Computed properties of CuScNF (P3m1)

This crystal was modelled from CuInNF (P3m1; itself made from ZnO by substitution) by replacing In by Sc.

Method
Structure relaxed by r2SCAN in the program VASP. Also run on that structure: the hybrid HSEsol (VASP). Relaxed separately: PBEsol (ABINIT) and the machine-learned potential PET-MAD-S 1.6.

Computing times, on virtual CPUs of a shared server
Method | k-points | One run
r2SCAN (VASP) | 9×9×5 | not given
r2SCAN (GPAW) | 9×9×5 | 2.1 min on 2 CPUs
PBEsol (ABINIT) | 9×9×5 | not given
MS2 (GPAW) | 9×9×5 | 2.4 min on 2 CPUs
HSEsol (VASP) | 5×5×3 | not given
PET-MAD-S 1.6 | n/a | under 1 s on 1 CPU
One run is the wall time to compute the 4-atom cell from scratch, at fixed geometry with those k-points, plus any analysis of its bands, orbitals and charges, which differs between methods.

A machine-learned potential finds that this structure, once disturbed, distorts and gains at least 110 meV per atom.

Structure
The crystal is trigonal (P3m1). Its primitive cell in fractional coordinates:
a, b, c = 3.478, 3.478, 5.623 Å; α, β, γ = 90°, 90°, 120°
N 0 0 0.8916
F 0.6667 0.3333 0.3358
Cu 0 0 0.5617
Sc 0.6667 0.3333 0.9715

Sc has 1 F at 2.05 and 3 N at 2.06 Å.

Properties
Property | Method and value
Band gap (eV) | r2SCAN gives 1.15, HSEsol gives 2.31, PBEsol gives 0.81
Formation energy (eV/atom) | r2SCAN gives −1.614, PBEsol gives −1.451, PET-MAD-S 1.6 gives −1.625
Volume per atom (Å³) | r2SCAN gives 14.72, PBEsol gives 14.45, PET-MAD-S 1.6 gives 14.48
Harmonic-mean electron mass (m_e) | r2SCAN gives 0.571
Highest TO phonon at Γ (cm⁻¹) | PET-MAD-S 1.6 gives 618

In r2SCAN the gap is indirect; the valence edge is mainly Cu d.

Stability
At 0 K, BLYP in the program VASP finds it unstable, with imaginary vibration at the zone centre (down to 105i cm⁻¹).